Crystal record: In6NPAs4 (Pm)

The starting structure is that of InAs (F-43m), with 1/6 of the As replaced by N and 1/6 of the As replaced by P in one ordered arrangement.

Method
We optimised the atoms and lattice with plane-wave r2SCAN in VASP, keeping the symmetry. For comparison we relaxed it with PBEsol (VASP) and the machine-learned potential MACE-MPA-0.

Computing times, on virtual CPUs of a shared Intel Xeon server
Method | k-points | One run
r2SCAN (VASP) | 5×7×3 | not given
r2SCAN (GPAW) | 5×7×3 | 10 min on 8 CPUs
PBEsol (VASP) | 5×7×3 | not given
MS2 (VASP) | 5×7×3 | not given
HSE03 (VASP) | 3×4×2 | not given
MACE-MPA-0 | n/a | under 1 s on 1 CPU
One run is the wall time to compute the 12-atom cell from scratch, at fixed geometry with those k-points, plus any analysis of its bands, orbitals and charges, which differs between methods.

The formation energy's elemental references include orthorhombic P.

Structure
Monoclinic, Pm (No. 6), with a = 5.823 Å, b = 4.159 Å, c = 12.622 Å, β = 90.0°
N 1b (0.509, 1/2, 0.8371)
P 1a (0.005, 0, 0.9829)
As 1a (0.006, 0, 0.6845), 1b (0.500, 1/2, 0.5130), 1a (0.995, 0, 0.3306), 1b (0.501, 1/2, 0.1517)
In 1a (0.318, 0, 0.8379), 1b (0.730, 1/2, 0.6960), 1a (0.231, 0, 0.5057), 1b (0.729, 1/2, 0.3325), 1a (0.230, 0, 0.1549), 1b (0.746, 1/2, 0.9732)

Properties
Property | Method and value
Formation energy (eV/atom) | r2SCAN gives −0.262, PBEsol gives −0.095, MACE-MPA-0 gives −0.126
Volume per atom (Å³) | r2SCAN gives 25.47, PBEsol gives 25.19, MACE-MPA-0 gives 26.35
Bulk modulus (GPa) | MACE-MPA-0 gives 61

It has no band gap in r2SCAN.

Stability
At 0 K, MACE-MPA-0 finds no imaginary vibration in a supercell of 48 atoms.